Crystal record: Sr3Mn2MoO9 (P63/mmc)

The starting structure is that of Ba3Cr2WO9 (P63/mmc), with Cr replaced by Mn, W replaced by Mo, and Ba replaced by Sr.

VASP relaxed the atoms and the lattice in PBE+U, with PBE PAW potentials (O, Mn_pv, Sr_sv, Mo_pv), a 520 eV cutoff, Gaussian smearing of 0.05 eV, U = 3.9 eV on Mn d, U = 4.38 eV on Mo d and 5×5×2 k-points along the computed cell's own vectors. r2SCAN was run once at that geometry, with no U, from the same starting spins. The spins are collinear and spin–orbit coupling is left out, so no moment has an orbital part. An atom's moment is the part within a sphere round it, so the atoms' moments needn't add up to the cell's. In a test, such moments on V to Ni lay typically 0.2 to 0.4 μB from measured ordered moments. In a test, a search of spin orders like the one below ended with antiparallel spins for three in four known antiferromagnets, and with parallel ones for seven in eight ferromagnets.

Computing times, on virtual CPUs of a shared server
Method | k-points | Work | Runs | Total CPU time
PBE+U (VASP) | 5×5×2 | 1 cell of 30 atoms, relaxed | 6 | 8.1 h
r2SCAN (VASP) | 5×5×2 | 1 cell of 30 atoms, fixed geometry | 1 | 1.7 h
A total includes any relaxation, mostly from another method's geometry, and further runs for band edges, spin states, other properties or references, whose cells and meshes can differ.

A machine-learned potential finds that the relaxed structure, once disturbed, distorts and gains about 38 meV per atom or more. In a metal, r2SCAN tends to overstate moments. The PBE+U formation energy is against the pure elements, each relaxed by the same method but with no U on Mn or Mo. It includes the fitted corrections of Wang et al. (2021) that the Materials Project uses: −0.687 eV for each O, −1.668 eV for each Mn and −3.202 eV for each Mo. In a test on known compounds, such values lay typically 0.05 eV per atom from measured enthalpies, and over 0.18 in one case of ten. It doesn't show whether the crystal is stable against other compounds.

Net spin moment of the 30-atom cell: PBE+U gives 16.00 μB, r2SCAN gives 15.94 μB
Formation energy: PBE+U gives −2.553 eV/atom
Volume: PBE+U gives 12.98 Å³ per atom

In PBE+U the state given has parallel spins, and no gap or one of under 0.1 eV. Its spins started with sizes of 5 μB on Mn and 1 μB on Mo. The crystal was first relaxed from a start with parallel spins, and two other patterns of signs were then tried at that geometry. The first state is the one given. The nearest other had antiparallel spins that cancel, and lay 79 meV per atom of Mn above it. An order that wasn't tried may lie lower. The relaxation kept the symmetry of the atoms and their starting spins. Any distortions of under 0.02 Å were then averaged out.

The crystal is hexagonal (P63/mmc). Its 30-atom cell in POSCAR format:
Sr3Mn2MoO9
1.0
5.6478 0 0
-2.8239 4.8911 0
0 0 14.0934
O Mn Sr Mo
18 4 6 2
Direct
0.4948 0.9895 0.75
0.0105 0.5052 0.75
0.4948 0.5052 0.75
0.5052 0.0105 0.25
0.9895 0.4948 0.25
0.5052 0.4948 0.25
0.8401 0.6802 0.0792
0.3198 0.1599 0.4208
0.8401 0.1599 0.4208
0.8401 0.1599 0.0792
0.3198 0.1599 0.0792
0.1599 0.3198 0.9208
0.6802 0.8401 0.9208
0.1599 0.8401 0.9208
0.8401 0.6802 0.4208
0.1599 0.8401 0.5792
0.1599 0.3198 0.5792
0.6802 0.8401 0.5792
0.6667 0.3333 0.3413
0.3333 0.6667 0.8413
0.6667 0.3333 0.1587
0.3333 0.6667 0.6587
0 0 0.75
0 0 0.25
0.6667 0.3333 0.8919
0.6667 0.3333 0.6081
0.3333 0.6667 0.1081
0.3333 0.6667 0.3919
0 0 0.5
0 0 0

Spin moments in μB, in the same order of atoms:
PBE+U: −0.10 −0.10 −0.10 −0.10 −0.10 −0.10 −0.01 −0.01 −0.01 −0.01 −0.01 −0.01 −0.01 −0.01 −0.01 −0.01 −0.01 −0.01 3.98 3.98 3.98 3.98 0.00 0.00 0.00 0.00 0.00 0.00 0.17 0.17
r2SCAN: 0.00 0.00 0.00 0.00 0.00 0.00 0.02 0.02 0.02 0.02 0.02 0.02 0.02 0.02 0.02 0.02 0.02 0.02 3.74 3.74 3.74 3.74 0.00 0.00 0.00 0.00 0.00 0.00 0.15 0.15